Relaxed structures: HfZrS2Se2

In a sheet of HfZrS2Se2, one S atom in 12 (next to 2 Hf and 1 Zr) was replaced by F, As or Te. All runs used one cell of 36 atoms, in which the atoms and the in-plane lattice relaxed.

A sheet of HfZrS2Se2, relaxed in r2SCAN:
36
Lattice="12.9183 0 0 0 11.2032 0 0 0 16.0625" pbc="T T F"
Se 2.165 0 6.526
Se 8.603 0 6.546
Se 5.388 1.867 6.527
Se 11.837 1.867 6.545
Se 2.165 3.734 6.526
Se 8.603 3.734 6.546
Se 5.388 5.602 6.527
Se 11.837 5.602 6.545
Se 2.165 7.469 6.526
Se 8.603 7.469 6.546
Se 5.388 9.336 6.527
Se 11.837 9.336 6.545
Hf 6.448 0 8.131
Hf 3.238 1.867 8.119
Hf 6.448 3.734 8.131
Hf 3.238 5.602 8.119
Hf 6.448 7.469 8.131
Hf 3.238 9.336 8.119
Zr 0.01 0 8.154
Zr 9.679 1.867 8.168
Zr 0.01 3.734 8.154
Zr 9.679 5.602 8.168
Zr 0.01 7.469 8.154
Zr 9.679 9.336 8.168
S 4.301 0 9.495
S 10.77 0 9.548
S 1.121 1.867 9.524
S 7.49 1.867 9.517
S 4.301 3.734 9.495
S 10.77 3.734 9.548
S 1.121 5.602 9.524
S 7.49 5.602 9.517
S 4.301 7.469 9.495
S 10.77 7.469 9.548
S 1.121 9.336 9.524
S 7.49 9.336 9.517

A sheet of HfZrS2Se2, relaxed in PBEsol:
36
Lattice="12.7005 0 0 0 11.0299 0 0 0 16.0625" pbc="T T F"
Se 2.125 0 6.51
Se 8.464 0 6.53
Se 5.299 1.838 6.508
Se 11.639 1.838 6.531
Se 2.125 3.677 6.51
Se 8.464 3.677 6.53
Se 5.299 5.515 6.508
Se 11.639 5.515 6.531
Se 2.125 7.353 6.51
Se 8.464 7.353 6.53
Se 5.299 9.192 6.508
Se 11.639 9.192 6.531
Hf 6.341 0 8.132
Hf 3.181 1.838 8.122
Hf 6.341 3.677 8.132
Hf 3.181 5.515 8.122
Hf 6.341 7.353 8.132
Hf 3.181 9.192 8.122
Zr 0.007 0 8.159
Zr 9.517 1.838 8.17
Zr 0.007 3.677 8.159
Zr 9.517 5.515 8.17
Zr 0.007 7.353 8.159
Zr 9.517 9.192 8.17
S 4.228 0 9.51
S 1.099 1.838 9.538
S 7.366 1.838 9.531
S 4.228 3.677 9.51
S 1.099 5.515 9.538
S 7.366 5.515 9.531
S 4.228 7.353 9.51
S 1.099 9.192 9.538
S 7.366 9.192 9.531
S 10.588 0 9.56
S 10.588 3.677 9.56
S 10.588 7.353 9.56

F substituting for S (next to 2 Hf and 1 Zr) in a sheet of HfZrS2Se2, 1 in 12, relaxed in r2SCAN:
36
Lattice="12.8642 0 0 0 11.1074 0 0 0 16.0625" pbc="T T F"
Se 5.302 1.851 6.459
Se 11.852 1.851 6.512
Se 8.563 3.722 6.477
Se 5.341 5.574 6.538
Se 5.341 9.236 6.538
Se 8.563 11.088 6.477
Se 2.135 3.721 6.587
Se 11.821 5.562 6.574
Se 2.174 7.405 6.611
Se 8.544 7.405 6.552
Se 11.821 9.248 6.574
Se 2.135 11.089 6.587
Zr 9.763 1.851 7.968
Hf 6.393 3.724 8.019
Hf 6.393 11.086 8.019
Zr 9.649 5.543 8.148
Zr 9.649 9.267 8.148
Hf 3.204 1.851 8.15
Zr 0.022 3.726 8.247
Hf 3.208 5.562 8.217
Hf 6.452 7.405 8.196
Zr 12.843 7.405 8.231
Hf 3.208 9.248 8.217
Zr 0.022 11.084 8.247
F 7.357 1.851 8.864
S 4.37 0.03 9.518
S 10.661 0.065 9.543
S 10.661 3.637 9.543
S 4.37 3.673 9.518
S 7.45 5.478 9.524
S 7.45 9.331 9.524
S 1.145 1.851 9.613
S 1.129 5.549 9.644
S 4.311 7.405 9.579
S 10.69 7.405 9.588
S 1.129 9.261 9.644

F substituting for S (next to 2 Hf and 1 Zr) in a sheet of HfZrS2Se2, 1 in 12, relaxed in PBEsol:
36
Lattice="12.6251 0 0 0 10.9421 0 0 0 16.0625" pbc="T T F"
Se 5.21 1.824 6.442
Se 8.415 3.673 6.45
Se 8.415 10.917 6.45
Se 11.628 1.824 6.513
Se 5.236 5.498 6.517
Se 8.385 7.295 6.526
Se 5.236 9.092 6.517
Se 2.091 3.665 6.572
Se 11.612 5.48 6.559
Se 2.134 7.295 6.595
Se 11.612 9.109 6.559
Se 2.091 10.924 6.572
Zr 9.555 1.824 7.992
Hf 6.277 3.677 8.015
Hf 6.277 10.912 8.015
Zr 9.469 5.46 8.142
Zr 9.469 9.129 8.142
Hf 3.147 1.824 8.154
Hf 3.146 5.482 8.224
Hf 6.334 7.295 8.198
Zr 12.601 7.295 8.239
Hf 3.146 9.108 8.224
Zr 0.019 3.666 8.25
Zr 0.019 10.924 8.25
F 7.274 1.824 8.874
S 4.294 0.028 9.534
S 4.294 3.62 9.534
S 7.313 5.399 9.536
S 7.313 9.19 9.536
S 10.453 0.061 9.556
S 1.119 1.824 9.63
S 10.453 3.586 9.556
S 4.228 7.295 9.604
S 10.481 7.295 9.597
S 1.096 5.466 9.66
S 1.096 9.123 9.66

As substituting for S (next to 2 Hf and 1 Zr) in a sheet of HfZrS2Se2, 1 in 12, relaxed in r2SCAN:
36
Lattice="12.883 0 0 0 11.1769 0 0 0 16.0625" pbc="T T F"
Se 2.164 0.003 6.498
Se 8.58 0.004 6.549
Se 5.377 1.863 6.526
Se 11.797 1.863 6.527
Se 2.164 3.723 6.498
Se 8.58 3.722 6.549
Se 5.378 5.58 6.511
Se 11.801 5.59 6.515
Se 2.163 7.451 6.495
Se 8.575 7.451 6.523
Se 5.378 9.323 6.511
Se 11.801 9.313 6.515
Zr 12.882 0.009 8.132
Hf 3.236 1.863 8.116
Zr 12.882 3.717 8.132
Hf 3.233 5.583 8.105
Zr 0.012 7.451 8.139
Hf 6.433 7.451 8.117
Hf 3.233 9.32 8.105
Hf 6.446 0.018 8.172
Zr 9.616 1.863 8.23
Hf 6.446 3.708 8.172
Zr 9.651 5.583 8.165
Zr 9.651 9.319 8.165
S 1.111 1.863 9.508
S 4.264 3.73 9.498
S 1.116 5.589 9.503
S 7.478 5.613 9.524
S 4.284 7.451 9.479
S 10.752 7.451 9.535
S 1.116 9.314 9.503
S 7.478 9.29 9.524
S 4.264 11.173 9.498
S 10.761 3.755 9.555
S 10.761 11.147 9.555
As 7.475 1.863 9.75

As substituting for S (next to 2 Hf and 1 Zr) in a sheet of HfZrS2Se2, 1 in 12, relaxed in PBEsol:
36
Lattice="12.6517 0 0 0 10.9941 0 0 0 16.0625" pbc="T T F"
Se 2.123 0.004 6.479
Se 8.43 0.005 6.531
Se 5.284 1.832 6.508
Se 11.576 1.832 6.507
Se 2.123 3.661 6.479
Se 8.43 3.66 6.531
Se 5.291 5.483 6.495
Se 11.589 5.498 6.496
Se 2.124 7.329 6.476
Se 8.426 7.329 6.505
Se 5.291 9.175 6.495
Se 11.589 9.161 6.496
Zr 12.643 0.008 8.133
Hf 3.173 1.832 8.121
Zr 12.643 3.657 8.133
Hf 3.175 5.488 8.104
Zr 0.014 7.329 8.139
Hf 6.317 7.329 8.123
Hf 3.175 9.171 8.104
Hf 6.33 0.017 8.179
Zr 9.45 1.832 8.232
Hf 6.33 3.648 8.179
Zr 9.477 5.493 8.168
Zr 9.477 9.165 8.168
S 1.084 1.832 9.52
S 4.185 3.667 9.518
S 1.092 5.496 9.515
S 7.348 5.52 9.542
S 4.205 7.329 9.495
S 10.56 7.329 9.546
S 7.348 9.139 9.542
S 1.092 9.162 9.515
S 4.185 10.991 9.518
S 10.565 3.696 9.569
S 10.565 10.963 9.569
As 7.344 1.832 9.767

Te substituting for S (next to 2 Hf and 1 Zr) in a sheet of HfZrS2Se2, 1 in 12, relaxed in r2SCAN:
36
Lattice="12.9615 0 0 0 11.2457 0 0 0 16.0625" pbc="T T F"
Se 2.185 0.005 6.499
Se 11.89 1.874 6.529
Se 2.185 3.743 6.499
Se 5.406 5.626 6.519
Se 11.864 5.617 6.512
Se 2.166 7.497 6.486
Se 8.635 7.497 6.531
Se 5.406 9.368 6.519
Se 11.864 9.377 6.512
Se 8.611 0.029 6.592
Se 5.444 1.874 6.581
Se 8.611 3.719 6.592
Hf 3.245 1.874 8.11
Zr 0.019 3.754 8.119
Hf 6.441 3.8 8.147
Hf 3.234 5.628 8.089
Zr 0.007 7.497 8.098
Hf 6.471 7.497 8.116
Hf 3.234 9.366 8.089
Zr 0.019 11.241 8.119
Hf 6.441 11.195 8.147
Zr 9.764 1.874 8.173
Zr 9.717 5.627 8.155
Zr 9.717 9.367 8.155
S 1.118 1.874 9.491
S 4.273 3.768 9.481
S 10.844 3.778 9.528
S 1.116 5.634 9.482
S 7.527 5.66 9.51
S 4.304 7.497 9.46
S 10.821 7.497 9.519
S 7.527 9.335 9.51
S 1.116 9.36 9.482
S 4.273 11.226 9.481
S 10.844 11.217 9.528
Te 7.528 1.874 10.034

Te substituting for S (next to 2 Hf and 1 Zr) in a sheet of HfZrS2Se2, 1 in 12, relaxed in PBEsol:
36
Lattice="12.7377 0 0 0 11.0677 0 0 0 16.0625" pbc="T T F"
Se 2.143 0.002 6.488
Se 11.69 1.845 6.517
Se 2.143 3.687 6.488
Se 5.313 5.542 6.503
Se 11.665 5.528 6.501
Se 2.127 7.378 6.479
Se 8.49 7.378 6.514
Se 5.313 9.215 6.503
Se 11.665 9.229 6.501
Se 8.469 0.026 6.562
Se 5.348 1.845 6.551
Se 8.469 3.663 6.562
Hf 3.186 1.845 8.112
Zr 0.011 3.693 8.13
Hf 6.333 3.738 8.135
Hf 3.176 5.536 8.1
Zr 0.007 7.378 8.11
Hf 6.361 7.378 8.125
Hf 3.176 9.221 8.1
Hf 6.333 11.019 8.135
Zr 0.011 11.064 8.13
Zr 9.589 1.845 8.162
Zr 9.551 5.54 8.155
Zr 9.551 9.217 8.155
S 1.096 1.845 9.509
S 4.205 3.702 9.497
S 10.646 3.716 9.539
S 1.093 5.544 9.505
S 7.403 5.562 9.523
S 4.231 7.378 9.481
S 10.632 7.378 9.532
S 1.093 9.213 9.505
S 7.403 9.195 9.523
S 10.646 11.041 9.539
S 4.205 11.055 9.497
Te 7.401 1.845 10.031
